Relaxed structures: In2SeS

In In2SeS, one S atom in 8 (site 2 of 2) was replaced by Cl, As or Br. All runs used one cell of 32 atoms, in which the atoms and the lattice relaxed.

In2SeS (R3m), relaxed in PBE+D3(BJ) (VASP):
{"group": "R3m", "cell": {"a": 3.96, "c": 48.995}, "sites": [["In", "3a", 0, 0, 0.0004], ["In", "3a", 0, 0, 0.4433], ["In", "3a", 0, 0, 0.5005], ["In", "3a", 0, 0, 0.9435], ["S", "3a", 0, 0, 0.0868], ["S", "3a", 0, 0, 0.1904], ["Se", "3a", 0, 0, 0.5832], ["Se", "3a", 0, 0, 0.6942]]}

Cl substituting for S (site 2 of 2) in In2SeS (R3m), 1 in 8, spin-polarized, relaxed in PBE+D3(BJ) (VASP):
{"group": "R3m", "cell": {"a": 7.961, "c": 49.124}, "sites": [["Cl", "3a", 0, 0, 0.414], ["In", "3a", 0, 0, 0.057], ["In", "3a", 0, 0, 0.5], ["In", "3a", 0, 0, 0.5569], ["In", "3a", 0, 0, 0.9998], ["In", "9b", 0.1667, 0.3333, 0.89], ["In", "9b", 0.1667, 0.3334, 0.8332], ["In", "9b", 0.1695, 0.3389, 0.3318], ["In", "9b", 0.1775, 0.355, 0.3887], ["S", "3a", 0, 0, 0.3106], ["S", "9b", 0.0001, 0.5, 0.4136], ["S", "9b", 0.1691, 0.3381, 0.6425], ["Se", "3a", 0, 0, 0.8064], ["Se", "3a", 0, 0, 0.9167], ["Se", "9b", 0.0005, 0.5002, 0.9169], ["Se", "9b", 0.1667, 0.3334, 0.1397]]}

As substituting for S (site 2 of 2) in In2SeS (R3m), 1 in 8, relaxed in PBE+D3(BJ) (VASP):
{"group": "R3m", "cell": {"a": 7.986, "c": 48.278}, "sites": [["As", "3a", 0, 0, 0.4185], ["In", "3a", 0, 0, 0.0567], ["In", "3a", 0, 0, 0.4997], ["In", "3a", 0, 0, 0.5573], ["In", "3a", 0, 0, 0.9987], ["In", "9b", 0.0001, 0.5001, 0.4986], ["In", "9b", 0.0088, 0.5044, 0.0578], ["In", "9b", 0.1667, 0.3334, 0.8899], ["In", "9b", 0.1674, 0.3347, 0.3328], ["S", "3a", 0, 0, 0.3097], ["S", "9b", 0.0001, 0.5001, 0.309], ["S", "9b", 0.0003, 0.5001, 0.4123], ["Se", "3a", 0, 0, 0.805], ["Se", "3a", 0, 0, 0.9169], ["Se", "9b", 0.0017, 0.5008, 0.9171], ["Se", "9b", 0.168, 0.3359, 0.1386]]}

Br substituting for S (site 2 of 2) in In2SeS (R3m), 1 in 8, spin-polarized, relaxed in PBE+D3(BJ) (VASP):
{"group": "R3m", "cell": {"a": 7.976, "c": 49.139}, "sites": [["Br", "3a", 0, 0, 0.4118], ["In", "3a", 0, 0, 0], ["In", "3a", 0, 0, 0.0573], ["In", "3a", 0, 0, 0.5003], ["In", "3a", 0, 0, 0.557], ["In", "9b", 0.0002, 0.5001, 0.5001], ["In", "9b", 0.0003, 0.5001, 0.5569], ["In", "9b", 0.1668, 0.3337, 0.3313], ["In", "9b", 0.1897, 0.3794, 0.3877], ["S", "3a", 0, 0, 0.309], ["S", "9b", 0.1685, 0.3369, 0.6429], ["S", "9b", 0.169, 0.338, 0.7479], ["Se", "3a", 0, 0, 0.8067], ["Se", "3a", 0, 0, 0.9169], ["Se", "9b", 0.0003, 0.5001, 0.9169], ["Se", "9b", 0.1668, 0.3335, 0.1401]]}
